Relaxed structures: HfO2

Films of HfO2 with (001) faces were cut to different thicknesses. Each has the bulk's composition, and bare surfaces. The in-plane lattice was held at the bulk's, and all atoms relaxed.

The (001) surface of HfO2 (Pbca), 5.1 Å film, relaxed in PBE (VASP):
12
Lattice="5.1731 0 0 0 5.3167 0 0 0 17.4415" pbc="T T F"
O 1.335 0.59 6.571
O 1.251 3.248 6.571
Hf 2.189 1.947 7.669
Hf 0.398 4.605 7.669
O 3.89 0.629 8.265
O 3.87 3.287 8.265
O 1.303 0.629 9.176
O 1.283 3.287 9.176
Hf 4.775 1.947 9.772
Hf 2.984 4.605 9.772
O 3.922 0.59 10.87
O 3.838 3.248 10.87

The (001) surface of HfO2 (Pbca), 10.2 Å film, relaxed in PBE (VASP):
24
Lattice="5.1731 0 0 0 5.3167 0 0 0 22.533" pbc="T T F"
O 1.629 0.129 6.605
O 0.958 2.787 6.605
Hf 2.215 1.71 7.646
Hf 0.371 4.368 7.646
O 3.936 0.345 8.407
O 3.824 3.004 8.407
O 1.259 0.533 9.091
O 1.327 3.191 9.091
Hf 4.901 1.799 9.86
Hf 2.858 4.457 9.86
O 3.45 0.875 10.908
O 4.31 3.534 10.908
O 0.863 1.783 11.625
O 1.723 4.441 11.625
Hf 2.315 0.859 12.672
Hf 0.272 3.518 12.672
O 3.846 2.125 13.442
O 3.914 4.784 13.442
O 1.349 2.313 14.126
O 1.237 4.971 14.126
Hf 4.802 0.949 14.887
Hf 2.958 3.607 14.887
O 4.216 2.53 15.928
O 3.544 5.188 15.928

The (001) surface of HfO2 (Pbca), 15.3 Å film, relaxed in PBE (VASP):
36
Lattice="5.1731 0 0 0 5.3167 0 0 0 27.6245" pbc="T T F"
O 1.63 0.235 6.602
O 0.957 2.894 6.602
Hf 2.217 1.817 7.643
Hf 0.37 4.476 7.643
O 3.939 0.454 8.412
O 3.821 3.112 8.412
O 1.265 0.639 9.087
O 1.321 3.298 9.087
Hf 4.912 1.903 9.863
Hf 2.848 4.562 9.863
O 3.468 0.972 10.923
O 4.291 3.631 10.923
O 0.875 1.889 11.612
O 1.712 4.547 11.612
Hf 2.356 0.934 12.675
Hf 0.231 3.593 12.675
O 3.859 2.295 13.539
O 3.9 4.953 13.539
O 1.273 2.295 14.086
O 1.314 4.953 14.086
Hf 4.942 0.934 14.95
Hf 2.818 3.593 14.95
O 3.462 1.889 16.013
O 4.298 4.547 16.013
O 0.882 0.972 16.701
O 1.705 3.631 16.701
Hf 2.325 1.903 17.761
Hf 0.261 4.562 17.761
O 3.852 0.639 18.538
O 3.908 3.298 18.538
O 1.352 0.454 19.212
O 1.235 3.112 19.212
Hf 4.803 1.817 19.982
Hf 2.956 4.476 19.982
O 4.217 0.235 21.022
O 3.543 2.894 21.022
